Relaxed structures: InGa2P2Sb

In InGa2P2Sb, a fraction x of the In atoms was replaced by Al. Every composition used one cell of 12 atoms with 2 of these sites, and the atoms and the lattice relaxed.

InGa2P2Sb (Imm2), relaxed in vdW-DF3-opt1 (Quantum ESPRESSO):
{"group": "Imm2", "cell": {"a": 4.083, "b": 4.124, "c": 17.594}, "sites": [["Ga", "2b", 0, 0.5, 0.3375], ["Ga", "2b", 0, 0.5, 0.9845], ["In", "2b", 0, 0.5, 0.6791], ["P", "2a", 0, 0, 0.4103], ["P", "2a", 0, 0, 0.7645], ["Sb", "2a", 0, 0, 0.0742]]}

InGa2P2Sb (Imm2), relaxed in B3LYP (our DFT code):
{"group": "Imm2", "cell": {"a": 4.152, "b": 4.184, "c": 17.87}, "sites": [["Ga", "2a", 0, 0, 0.3371], ["Ga", "2a", 0, 0, 0.9852], ["In", "2a", 0, 0, 0.6785], ["P", "2b", 0, 0.5, 0.4106], ["P", "2b", 0, 0.5, 0.7637], ["Sb", "2b", 0, 0.5, 0.0749]]}

AlInGa4P4Sb2 (C2), relaxed in PBEsol (our DFT code):
{"group": "C2", "cell": {"a": 5.726, "b": 17.269, "c": 5.725, "beta": 90.22}, "sites": [["Al", "2a", 0, 0.3188, 0], ["Ga", "2a", 0, 0.0151, 0], ["Ga", "2a", 0, 0.6639, 0], ["Ga", "2b", 0, 0.1651, 0.5], ["Ga", "2b", 0, 0.5132, 0.5], ["In", "2b", 0, 0.8226, 0.5], ["P", "4c", 0.2411, 0.2396, 0.7598], ["P", "4c", 0.2497, 0.5896, 0.746], ["Sb", "4c", 0.2382, 0.4215, 0.2361]]}

AlInGa4P4Sb2 (C2), relaxed in r2SCAN (our DFT code):
{"group": "C2", "cell": {"a": 5.746, "b": 17.323, "c": 5.745, "beta": 90.22}, "sites": [["Al", "2a", 0, 0.3192, 0], ["Ga", "2a", 0, 0.0148, 0], ["Ga", "2a", 0, 0.6639, 0], ["Ga", "2b", 0, 0.1651, 0.5], ["Ga", "2b", 0, 0.5131, 0.5], ["In", "2b", 0, 0.8224, 0.5], ["P", "4c", 0.2402, 0.2398, 0.7606], ["P", "4c", 0.2495, 0.5895, 0.7459], ["Sb", "4c", 0.2386, 0.4215, 0.2367]]}

AlInGa4P4Sb2 (C2), relaxed in vdW-DF3-opt1 (Quantum ESPRESSO):
{"group": "C2", "cell": {"a": 5.745, "b": 17.328, "c": 5.744, "beta": 90.21}, "sites": [["Al", "2a", 0, 0.3191, 0], ["Ga", "2a", 0, 0.0149, 0], ["Ga", "2a", 0, 0.6638, 0], ["Ga", "2b", 0, 0.1651, 0.5], ["Ga", "2b", 0, 0.513, 0.5], ["In", "2b", 0, 0.8228, 0.5], ["P", "4c", 0.2409, 0.2396, 0.76], ["P", "4c", 0.2496, 0.5895, 0.7459], ["Sb", "4c", 0.2384, 0.4216, 0.2363]]}

AlInGa4P4Sb2 (C2), relaxed in B3LYP (our DFT code):
{"group": "C2", "cell": {"a": 5.829, "b": 17.572, "c": 5.829, "beta": 90.13}, "sites": [["Al", "2a", 0, 0.3197, 0], ["Ga", "2a", 0, 0.0138, 0], ["Ga", "2a", 0, 0.6645, 0], ["Ga", "2b", 0, 0.1653, 0.5], ["Ga", "2b", 0, 0.5125, 0.5], ["In", "2b", 0, 0.8229, 0.5], ["P", "4c", 0.2395, 0.2407, 0.761], ["P", "4c", 0.2496, 0.5893, 0.7461], ["Sb", "4c", 0.2384, 0.4207, 0.2373]]}

AlGa2P2Sb (Imm2), relaxed in HSE06 (our DFT code):
{"group": "Imm2", "cell": {"a": 4.022, "b": 4.023, "c": 17.12}, "sites": [["Al", "2a", 0, 0, 0.3208], ["Ga", "2a", 0, 0, 0.0123], ["Ga", "2a", 0, 0, 0.6664], ["P", "2b", 0, 0.5, 0.0893], ["P", "2b", 0, 0.5, 0.7441], ["Sb", "2b", 0, 0.5, 0.4172]]}

AlGa2P2Sb (Imm2), relaxed in r2SCAN (our DFT code):
{"group": "Imm2", "cell": {"a": 4.019, "b": 4.019, "c": 17.105}, "sites": [["Al", "2a", 0, 0, 0.6793], ["Ga", "2a", 0, 0, 0.3338], ["Ga", "2a", 0, 0, 0.9875], ["P", "2b", 0, 0.5, 0.4106], ["P", "2b", 0, 0.5, 0.7562], ["Sb", "2b", 0, 0.5, 0.0826]]}

AlGa2P2Sb (Imm2), relaxed in vdW-DF3-opt1 (Quantum ESPRESSO):
{"group": "Imm2", "cell": {"a": 4.02, "b": 4.021, "c": 17.113}, "sites": [["Al", "2b", 0, 0.5, 0.3207], ["Ga", "2b", 0, 0.5, 0.0125], ["Ga", "2b", 0, 0.5, 0.6661], ["P", "2a", 0, 0, 0.0893], ["P", "2a", 0, 0, 0.7436], ["Sb", "2a", 0, 0, 0.4177]]}
